Relaxed structures: Zn2STe

In Zn2STe, every Zn atom was replaced by Mg, Cd or Hg. Each began in the structure of Zn2STe, and the atoms and the lattice relaxed within its symmetry.

Zn2STe (P3m1), relaxed in GAM (VASP):
{"group": "P3m1", "cell": {"a": 4.188, "c": 13.64}, "sites": [["S", "1a", 0, 0, 0.9251], ["S", "1b", "1/3", "2/3", 0.6997], ["Te", "1b", "1/3", "2/3", 0.1739], ["Te", "1c", "2/3", "1/3", 0.4486], ["Zn", "1a", 0, 0, 0.7511], ["Zn", "1b", "1/3", "2/3", 0.5258], ["Zn", "1b", "1/3", "2/3", 0.9756], ["Zn", "1c", "2/3", "1/3", 0.2502]]}

Zn2STe (P3m1), relaxed in PBEsol+D3(BJ) (Quantum ESPRESSO):
{"group": "P3m1", "cell": {"a": 3.997, "c": 13.102}, "sites": [["S", "1a", 0, 0, 0.9264], ["S", "1b", "1/3", "2/3", 0.7017], ["Te", "1b", "1/3", "2/3", 0.172], ["Te", "1c", "2/3", "1/3", 0.4474], ["Zn", "1a", 0, 0, 0.7498], ["Zn", "1b", "1/3", "2/3", 0.5275], ["Zn", "1b", "1/3", "2/3", 0.9738], ["Zn", "1c", "2/3", "1/3", 0.2514]]}

Zn2STe (P3m1), relaxed in optB88-vdW (CP2K):
{"group": "P3m1", "cell": {"a": 4.138, "c": 13.489}, "sites": [["S", "1a", 0, 0, 0.9259], ["S", "1b", "1/3", "2/3", 0.7012], ["Te", "1b", "1/3", "2/3", 0.1733], ["Te", "1c", "2/3", "1/3", 0.4485], ["Zn", "1a", 0, 0, 0.7493], ["Zn", "1b", "1/3", "2/3", 0.5265], ["Zn", "1b", "1/3", "2/3", 0.9745], ["Zn", "1c", "2/3", "1/3", 0.2509]]}

Mg2STe (P3m1), relaxed in GAM (VASP):
{"group": "P3m1", "cell": {"a": 4.333, "c": 14.158}, "sites": [["Mg", "1a", 0, 0, 0.7529], ["Mg", "1b", "1/3", "2/3", 0.5305], ["Mg", "1b", "1/3", "2/3", 0.9687], ["Mg", "1c", "2/3", "1/3", 0.2491], ["S", "1a", 0, 0, 0.9247], ["S", "1b", "1/3", "2/3", 0.7048], ["Te", "1b", "1/3", "2/3", 0.1693], ["Te", "1c", "2/3", "1/3", 0.45]]}

Mg2STe (P3m1), relaxed in PBEsol+D3(BJ) (Quantum ESPRESSO):
{"group": "P3m1", "cell": {"a": 4.227, "c": 13.732}, "sites": [["Mg", "1a", 0, 0, 0.7517], ["Mg", "1b", "1/3", "2/3", 0.5313], ["Mg", "1b", "1/3", "2/3", 0.9663], ["Mg", "1c", "2/3", "1/3", 0.2489], ["S", "1a", 0, 0, 0.9269], ["S", "1b", "1/3", "2/3", 0.708], ["Te", "1b", "1/3", "2/3", 0.1674], ["Te", "1c", "2/3", "1/3", 0.4494]]}

Cd2STe (P3m1), relaxed in GAM (VASP):
{"group": "P3m1", "cell": {"a": 4.514, "c": 14.732}, "sites": [["Cd", "1a", 0, 0, 0.7507], ["Cd", "1b", "1/3", "2/3", 0.5251], ["Cd", "1b", "1/3", "2/3", 0.9751], ["Cd", "1c", "2/3", "1/3", 0.2504], ["S", "1a", 0, 0, 0.9267], ["S", "1b", "1/3", "2/3", 0.7016], ["Te", "1b", "1/3", "2/3", 0.1728], ["Te", "1c", "2/3", "1/3", 0.4476]]}

Cd2STe (P3m1), relaxed in PBEsol+D3(BJ) (Quantum ESPRESSO):
{"group": "P3m1", "cell": {"a": 4.309, "c": 14.121}, "sites": [["Cd", "1a", 0, 0, 0.7495], ["Cd", "1b", "1/3", "2/3", 0.527], ["Cd", "1b", "1/3", "2/3", 0.9733], ["Cd", "1c", "2/3", "1/3", 0.2513], ["S", "1a", 0, 0, 0.9277], ["S", "1b", "1/3", "2/3", 0.7036], ["Te", "1b", "1/3", "2/3", 0.1709], ["Te", "1c", "2/3", "1/3", 0.4466]]}

Cd2STe (P3m1), relaxed in HSE06 (our DFT code):
{"group": "P3m1", "cell": {"a": 4.402, "c": 14.383}, "sites": [["Cd", "1a", 0, 0, 0.7502], ["Cd", "1b", "1/3", "2/3", 0.5251], ["Cd", "1b", "1/3", "2/3", 0.975], ["Cd", "1c", "2/3", "1/3", 0.2507], ["S", "1a", 0, 0, 0.9275], ["S", "1b", "1/3", "2/3", 0.702], ["Te", "1b", "1/3", "2/3", 0.1726], ["Te", "1c", "2/3", "1/3", 0.4469]]}

Hg2STe (P3m1), relaxed in GAM (VASP):
{"group": "P3m1", "cell": {"a": 4.571, "c": 14.903}, "sites": [["Hg", "1a", 0, 0, 0.751], ["Hg", "1b", "1/3", "2/3", 0.5235], ["Hg", "1b", "1/3", "2/3", 0.978], ["Hg", "1c", "2/3", "1/3", 0.2512], ["S", "1a", 0, 0, 0.927], ["S", "1b", "1/3", "2/3", 0.699], ["Te", "1b", "1/3", "2/3", 0.1739], ["Te", "1c", "2/3", "1/3", 0.4464]]}

Hg2STe (P3m1), relaxed in PBEsol+D3(BJ) (Quantum ESPRESSO):
{"group": "P3m1", "cell": {"a": 4.333, "c": 14.219}, "sites": [["Hg", "1a", 0, 0, 0.7483], ["Hg", "1b", "1/3", "2/3", 0.5272], ["Hg", "1b", "1/3", "2/3", 0.9735], ["Hg", "1c", "2/3", "1/3", 0.2523], ["S", "1a", 0, 0, 0.9284], ["S", "1b", "1/3", "2/3", 0.7028], ["Te", "1b", "1/3", "2/3", 0.1714], ["Te", "1c", "2/3", "1/3", 0.4461]]}

Hg2STe (P3m1), relaxed in HSE06 (VASP):
{"group": "P3m1", "cell": {"a": 4.421, "c": 14.465}, "sites": [["Hg", "1a", 0, 0, 0.7497], ["Hg", "1b", "1/3", "2/3", 0.5234], ["Hg", "1b", "1/3", "2/3", 0.9779], ["Hg", "1c", "2/3", "1/3", 0.2518], ["S", "1a", 0, 0, 0.9278], ["S", "1b", "1/3", "2/3", 0.6996], ["Te", "1b", "1/3", "2/3", 0.1741], ["Te", "1c", "2/3", "1/3", 0.4458]]}

Hg2STe (P3m1), relaxed in optB88-vdW (CP2K):
{"group": "P3m1", "cell": {"a": 4.492, "c": 14.767}, "sites": [["Hg", "1a", 0, 0, 0.7491], ["Hg", "1b", "1/3", "2/3", 0.5267], ["Hg", "1b", "1/3", "2/3", 0.9749], ["Hg", "1c", "2/3", "1/3", 0.2522], ["S", "1a", 0, 0, 0.927], ["S", "1b", "1/3", "2/3", 0.7019], ["Te", "1b", "1/3", "2/3", 0.1719], ["Te", "1c", "2/3", "1/3", 0.4463]]}
